Relaxed structures: CdSO4

Films of CdSO4 with (100) faces were cut to different thicknesses. Each has the bulk's composition, and bare surfaces. The in-plane lattice was held at the bulk's, and all atoms relaxed.

The (100) surface of CdSO4 (Pmn21), 16.3 Å film, relaxed in PBEsol:
30
Lattice="4.7366 0 0 0 4.7682 0 0 0 28.4071" pbc="T T F"
O 0.814 2.037 6.502
O 2.992 1.57 7.538
O 1.331 4.626 7.535
S 1.519 1.337 7.588
Cd 4.186 3.421 7.771
O 0.957 1.89 8.886
O 3.818 4.315 9.761
Cd 0.667 1.136 10.937
O 3.356 2.194 10.935
S 3.17 3.665 10.951
O 1.715 3.936 10.963
O 3.844 4.294 12.132
O 0.915 1.896 13.018
S 1.59 1.271 14.204
O 3.039 1.567 14.204
Cd 4.126 3.515 14.204
O 1.431 4.564 14.204
O 0.915 1.896 15.389
O 3.844 4.294 16.275
O 1.715 3.936 17.444
Cd 0.667 1.136 17.47
O 3.356 2.194 17.473
S 3.17 3.665 17.456
O 3.818 4.315 18.646
O 0.957 1.89 19.521
Cd 4.186 3.421 20.636
S 1.519 1.337 20.819
O 2.992 1.57 20.869
O 1.331 4.626 20.872
O 0.814 2.037 21.905
